Tetragonal MgCdCu2Te4 from first principles

This crystal was built from MgCdZn2O4 (I-4m2; itself made from ZnO by substitution) by replacing O by Te, then replacing Zn by Cu.

How was it computed?
Structure relaxed by r2SCAN in the program VASP. Also run on that structure: the hybrid HSE06 (VASP). Relaxed separately: PBEsol (VASP) and the machine-learned potential MACE-MPA-0.

Computing times, on virtual CPUs of a shared Intel Xeon server
Method | k-points | One run
r2SCAN (VASP) | 9×9×9 | 3.9 min on 16 CPUs
PBEsol (VASP) | 9×9×9 | 3.9 min on 2 CPUs
HSE06 (VASP) | 8×8×8 | 89 min on 16 CPUs
MACE-MPA-0 | n/a | under 1 s on 1 CPU
One run is the wall time to compute the 8-atom cell from scratch, at fixed geometry with those k-points, plus any analysis of its bands, orbitals and charges, which differs between methods. HSE06 (VASP) takes its exact exchange from every second k-point along each axis.

A machine-learned potential finds that this structure, once disturbed, distorts and gains at least 20 meV per atom. HSE06 tends to make a metal's bands too wide and its moments too large, so a GGA is often nearer to measurement. The density of states is a broadened average over interpolated bands, and can be 20% or more from the value at the Fermi level itself.

What does the calculation predict?
Formation energy (eV/atom): r2SCAN gives −0.248, PBEsol gives −0.177, MACE-MPA-0 gives −0.219
Volume per atom (Å³): r2SCAN gives 24.01, PBEsol gives 23.16, MACE-MPA-0 gives 24.69
Density of states at E_F (states/eV per atom): r2SCAN gives 0.55, HSE06 gives 0.47, PBEsol gives 0.55

It has no band gap in r2SCAN, and the states at the Fermi level are mainly Te p and Cu d. It has none in HSE06 either.

What is known of its stability?
At 0 K, MACE-MPA-0 finds it unstable, with imaginary vibration at the zone centre (down to 28i cm⁻¹).

Where are the atoms?
The crystal is tetragonal (I-4m2). Its primitive cell in POSCAR format:
MgCdCu2Te4
1.0
-2.8954 2.8954 5.7287
2.8954 -2.8954 5.7287
2.8954 2.8954 -5.7287
Te Mg Cu Cd
4 1 2 1
Direct
0.7363 0.7363 0
0.2637 0.2637 0
0.482 0.982 0.5
0.018 0.518 0.5
0 0 0
0.5 0.5 0
0.25 0.75 0.5
0.75 0.25 0.5